Trigonal Cr3Re7 from first principles

Cr3Re7 was built from Mo3Re7 (P3m1; itself made from Re by substitution) by replacing Mo by Ta, then replacing Ta by Cr.

The geometry is from r2SCAN (VASP, 500 eV cutoff) under symmetry constraints. Values from PBEsol (GPAW) and the machine-learned potential MACE-MPA-0 follow a separate relaxation.

Computing times, on virtual CPUs of a shared Intel Xeon server
Method | k-points | One run
r2SCAN (VASP) | 14×14×2 | not given
r2SCAN (GPAW) | 14×14×2 | 4.6 min on 8 CPUs
PBEsol (GPAW) | 14×14×2 | 2.6 min on 8 CPUs
MACE-MPA-0 | n/a | under 1 s on 1 CPU
One run is the wall time to compute the 10-atom cell from scratch, at fixed geometry with those k-points, plus any analysis of its bands, orbitals and charges, which differs between methods.

A machine-learned potential finds that this structure, once disturbed, distorts and gains at least 38 meV per atom. The properties listed below are for a state with no moment on Cr. The density of states is a broadened average over interpolated bands, and can be 20% or more from the value at the Fermi level itself.

Method | Formation energy (eV/atom) | Volume per atom (Å³) | Density of states at E_F (states/eV per atom)
r2SCAN | 0.270 | 13.89 | 1.04
PBEsol | 0.175 | 13.75 | 1.14
MACE-MPA-0 | 0.144 | 14.28 | n/a

It has no band gap in r2SCAN, and the states at the Fermi level are mainly Re d and Cr d.

At 0 K, MACE-MPA-0 finds a vibration that is very soft or unstable. In r2SCAN it is unstable against its elements.

{"space_group": "P3m1 (No. 156)", "abc_angstrom": [2.739, 2.739, 21.382], "angles": [90, 90, 120], "sites": [["Cr", "1b", 0.3333, 0.6667, 0.0595], ["Cr", "1b", 0.3333, 0.6667, 0.2587], ["Cr", "1c", 0.6667, 0.3333, 0.3339], ["Re", "1c", 0.6667, 0.3333, 0.1562], ["Re", "1b", 0.3333, 0.6667, 0.4375], ["Re", "1c", 0.6667, 0.3333, 0.5403], ["Re", "1b", 0.3333, 0.6667, 0.6467], ["Re", "1c", 0.6667, 0.3333, 0.7505], ["Re", "1b", 0.3333, 0.6667, 0.8561], ["Re", "1c", 0.6667, 0.3333, 0.9606]]}